Relaxed structures: Au5Ag2Zn5

One point defect at a time was put into Au5Ag2Zn5: Au vacancy (next to 2 Ag, 3 Au and 7 Zn); Zn-on-Au antisite (next to 2 Ag, 3 Au and 7 Zn). The perfect cell has 36 atoms. Its lattice was held, and the atoms relaxed.

Au5Ag2Zn5 (C2/m), relaxed in r2SCAN:
{"group": "C2/m", "cell": {"a": 12.052, "b": 3.808, "c": 9.391, "beta": 116.18}, "sites": [["Ag", "4i", 0.0795, 0.5, 0.2497], ["Au", "2a", 0, 0, 0], ["Au", "4i", 0.1121, 0, 0.7737], ["Au", "4i", 0.1562, 0, 0.498], ["Zn", "2d", 0, 0.5, 0.5], ["Zn", "4i", 0.1607, 0.5, 0], ["Zn", "4i", 0.2455, 0, 0.2644]]}

Au5Ag2Zn5 (C2/m), relaxed in r2SCAN+D4:
{"group": "C2/m", "cell": {"a": 11.997, "b": 3.792, "c": 9.345, "beta": 116.18}, "sites": [["Ag", "4i", 0.0802, 0.5, 0.2496], ["Au", "2a", 0, 0, 0], ["Au", "4i", 0.1106, 0, 0.7726], ["Au", "4i", 0.1565, 0, 0.4981], ["Zn", "2d", 0, 0.5, 0.5], ["Zn", "4i", 0.1614, 0.5, 0.0001], ["Zn", "4i", 0.2458, 0, 0.2631]]}

A neutral Au vacancy (next to 2 Ag, 3 Au and 7 Zn) in Au5Ag2Zn5 (C2/m), 36-atom cell, relaxed in r2SCAN:
35
Lattice="-6.0261 -5.7113 -0.0221 -6.0261 5.7113 -0.0221 4.1745 0 -8.4126" pbc="T T T"
Au -1.781 -1.98 -8.355
Au -1.781 1.98 -8.355
Au -4.098 -2.033 -6.565
Au -4.098 2.033 -6.565
Au 1.761 0 -6.539
Zn -5.832 0 -6.423
Ag -1.952 -3.998 -6.268
Ag -2.028 0 -6.289
Ag -1.952 3.998 -6.268
Zn -0.08 -1.946 -6.179
Zn -0.08 1.946 -6.179
Au -5.859 -1.763 -4.279
Au -5.859 1.763 -4.279
Zn -4.006 -3.727 -4.242
Au -1.988 -1.965 -4.22
Au 0.219 0 -4.18
Au -1.988 1.965 -4.22
Zn -4.006 3.727 -4.242
Zn -3.875 0 -4.11
Au -8.322 0 -4.008
Zn -1.752 0 -2.255
Ag -5.888 -3.756 -2.164
Zn -8.014 -1.848 -2.157
Zn -8.014 1.848 -2.157
Ag -5.888 3.756 -2.164
Ag -6.063 0 -2.056
Au -3.731 -1.859 -1.939
Au -3.731 1.859 -1.939
Zn -10.003 -1.853 -0.162
Zn -10.003 1.853 -0.162
Zn -7.895 -3.911 -0.068
Au -11.886 0 -0.131
Zn -7.978 0 -0.064
Zn -7.895 3.911 -0.068
Zn -4.157 0 -0.024

A neutral Au vacancy (next to 2 Ag, 3 Au and 7 Zn) in Au5Ag2Zn5 (C2/m), 36-atom cell, relaxed in PBEsol:
35
Lattice="-5.9138 -5.7516 -0.0272 -5.9138 5.7516 -0.0272 4.0891 0 -8.2831" pbc="T T T"
Au -1.783 -1.976 -8.281
Au -1.783 1.976 -8.281
Au -4.011 -1.955 -6.415
Au 1.818 0 -6.417
Au -4.011 1.955 -6.415
Ag -1.886 0 -6.256
Ag -1.906 -3.919 -6.198
Zn -5.833 0 -6.229
Ag -1.906 3.919 -6.198
Zn -0.012 -1.952 -6.125
Zn -0.012 1.952 -6.125
Zn -3.903 -3.748 -4.153
Au -1.947 -1.909 -4.178
Au -5.786 -1.843 -4.164
Au -5.786 1.843 -4.164
Au -1.947 1.909 -4.178
Zn -3.903 3.748 -4.153
Zn -3.851 0 -4.136
Au 0.252 0 -4.119
Au -8.126 0 -4.043
Zn -7.834 -1.877 -2.169
Zn -1.786 0 -2.187
Zn -7.834 1.877 -2.169
Ag -5.8 -3.856 -2.104
Ag -5.8 3.856 -2.104
Au -3.709 -1.909 -1.951
Ag -5.946 0 -2.044
Au -3.709 1.909 -1.951
Zn -7.807 -3.879 -0.051
Zn -9.839 -1.851 -0.141
Au -11.728 0 -0.071
Zn -7.846 0 -0.069
Zn -4.022 0 -0.057
Zn -9.839 1.851 -0.141
Zn -7.807 3.879 -0.051

A neutral Au vacancy (next to 2 Ag, 3 Au and 7 Zn) in Au5Ag2Zn5 (C2/m), 36-atom cell, relaxed in r2SCAN+D4:
35
Lattice="-5.9987 -5.6887 -0.0224 -5.9987 5.6887 -0.0224 4.155 0 -8.3709" pbc="T T T"
Au -1.776 -1.975 -8.32
Au -1.776 1.975 -8.32
Au -4.069 -2.015 -6.517
Au 1.767 0 -6.502
Au -4.069 2.015 -6.517
Zn -5.81 0 -6.393
Ag -1.994 0 -6.269
Ag -1.937 -3.979 -6.24
Zn -0.067 -1.943 -6.158
Zn -0.067 1.943 -6.158
Ag -1.937 3.979 -6.24
Zn -3.989 -3.7 -4.218
Au -1.972 -1.952 -4.203
Au -5.844 -1.751 -4.25
Au 0.229 0 -4.156
Au -5.844 1.751 -4.25
Au -1.972 1.952 -4.203
Zn -3.989 3.7 -4.218
Zn -3.855 0 -4.117
Au -8.3 0 -3.985
Ag -5.863 -3.747 -2.152
Zn -1.752 0 -2.239
Ag -5.863 3.747 -2.152
Zn -7.982 -1.843 -2.139
Zn -7.982 1.843 -2.139
Ag -6.042 0 -2.04
Au -3.726 -1.847 -1.942
Au -3.726 1.847 -1.942
Zn -9.954 -1.845 -0.157
Zn -9.954 1.845 -0.157
Zn -7.873 -3.888 -0.069
Au -11.84 0 -0.132
Zn -7.953 0 -0.066
Zn -7.873 3.888 -0.069
Zn -4.13 0 -0.021

A neutral Zn-on-Au antisite (next to 2 Ag, 3 Au and 7 Zn) in Au5Ag2Zn5 (C2/m), 36-atom cell, relaxed in r2SCAN:
36
Lattice="-6.0261 -5.7113 -0.0221 -6.0261 5.7113 -0.0221 4.1745 0 -8.4126" pbc="T T T"
Au -1.827 -1.943 -8.352
Zn 0.003 0 -8.375
Au -1.827 1.943 -8.352
Au -4.111 -2.023 -6.542
Au 1.824 0 -6.547
Au -4.111 2.023 -6.542
Zn -5.847 0 -6.394
Ag -1.913 -3.976 -6.297
Ag -2.019 0 -6.269
Ag -1.913 3.976 -6.297
Zn -0.062 -1.924 -6.185
Zn -0.062 1.924 -6.185
Zn -3.996 -3.685 -4.305
Au -5.865 -1.726 -4.262
Au -5.865 1.726 -4.262
Zn -3.996 3.685 -4.305
Au -1.978 -1.967 -4.227
Au 0.258 0 -4.162
Au -1.978 1.967 -4.227
Zn -3.859 0 -4.135
Au -8.301 0 -4.045
Zn -1.709 0 -2.273
Ag -5.879 -3.678 -2.178
Zn -7.995 -1.913 -2.153
Zn -7.995 1.913 -2.153
Ag -5.879 3.678 -2.178
Zn -9.981 0 -2.027
Ag -6.069 0 -2.034
Au -3.711 -1.764 -1.929
Au -3.711 1.764 -1.929
Au -11.91 0 -0.165
Zn -7.885 -3.896 -0.064
Zn -4.003 -3.753 -0.088
Zn -4.003 3.753 -0.088
Zn -7.885 3.896 -0.064
Zn -8.024 0 -0.035

A neutral Zn-on-Au antisite (next to 2 Ag, 3 Au and 7 Zn) in Au5Ag2Zn5 (C2/m), 36-atom cell, relaxed in PBEsol:
36
Lattice="-5.9138 -5.7516 -0.0272 -5.9138 5.7516 -0.0272 4.0891 0 -8.2831" pbc="T T T"
Au -1.813 -1.946 -8.272
Zn 0.056 0 -8.292
Au -1.813 1.946 -8.272
Au -4.009 -1.97 -6.401
Au 1.861 0 -6.424
Au -4.009 1.97 -6.401
Ag -1.867 -3.924 -6.22
Zn -5.813 0 -6.224
Ag -1.897 0 -6.228
Ag -1.867 3.924 -6.22
Zn -0.004 -1.933 -6.122
Zn -0.004 1.933 -6.122
Zn -3.905 -3.72 -4.21
Au -1.943 -1.933 -4.184
Au -5.78 -1.8 -4.161
Au -5.78 1.8 -4.161
Au -1.943 1.933 -4.184
Zn -3.905 3.72 -4.21
Au -8.112 0 -4.057
Zn -3.825 0 -4.143
Au 0.259 0 -4.103
Zn -7.828 -1.924 -2.153
Zn -1.754 0 -2.208
Zn -7.828 1.924 -2.153
Ag -5.81 -3.775 -2.121
Ag -5.81 3.775 -2.121
Zn -9.787 0 -2.006
Ag -5.95 0 -2.028
Au -3.698 -1.83 -1.945
Au -3.698 1.83 -1.945
Zn -7.791 -3.883 -0.051
Zn -3.936 -3.797 -0.065
Au -11.723 0 -0.117
Zn -3.936 3.797 -0.065
Zn -7.791 3.883 -0.051
Zn -7.886 0 -0.039

A neutral Zn-on-Au antisite (next to 2 Ag, 3 Au and 7 Zn) in Au5Ag2Zn5 (C2/m), 36-atom cell, relaxed in r2SCAN+D4:
36
Lattice="-5.9987 -5.6887 -0.0224 -5.9987 5.6887 -0.0224 4.155 0 -8.3709" pbc="T T T"
Au -1.821 -1.934 -8.319
Zn 0.017 0 -8.334
Au -1.821 1.934 -8.319
Au -4.079 -2.006 -6.498
Au 1.834 0 -6.504
Au -4.079 2.006 -6.498
Zn -5.824 0 -6.362
Ag -1.896 -3.951 -6.271
Ag -1.896 3.951 -6.271
Zn -0.049 -1.917 -6.163
Ag -1.99 0 -6.246
Zn -0.049 1.917 -6.163
Zn -3.977 -3.676 -4.275
Zn -3.977 3.676 -4.275
Au -1.969 -1.957 -4.208
Au -5.841 -1.725 -4.236
Au -5.841 1.725 -4.236
Au -1.969 1.957 -4.208
Zn -3.843 0 -4.135
Au 0.251 0 -4.143
Au -8.254 0 -4.033
Zn -1.716 0 -2.254
Ag -5.862 -3.674 -2.165
Ag -5.862 3.674 -2.165
Zn -7.962 -1.904 -2.135
Zn -7.962 1.904 -2.135
Zn -9.937 0 -2.019
Ag -6.045 0 -2.027
Au -3.71 -1.761 -1.93
Au -3.71 1.761 -1.93
Au -11.864 0 -0.16
Zn -7.864 -3.876 -0.064
Zn -3.983 -3.742 -0.081
Zn -3.983 3.742 -0.081
Zn -7.864 3.876 -0.064
Zn -7.995 0 -0.037
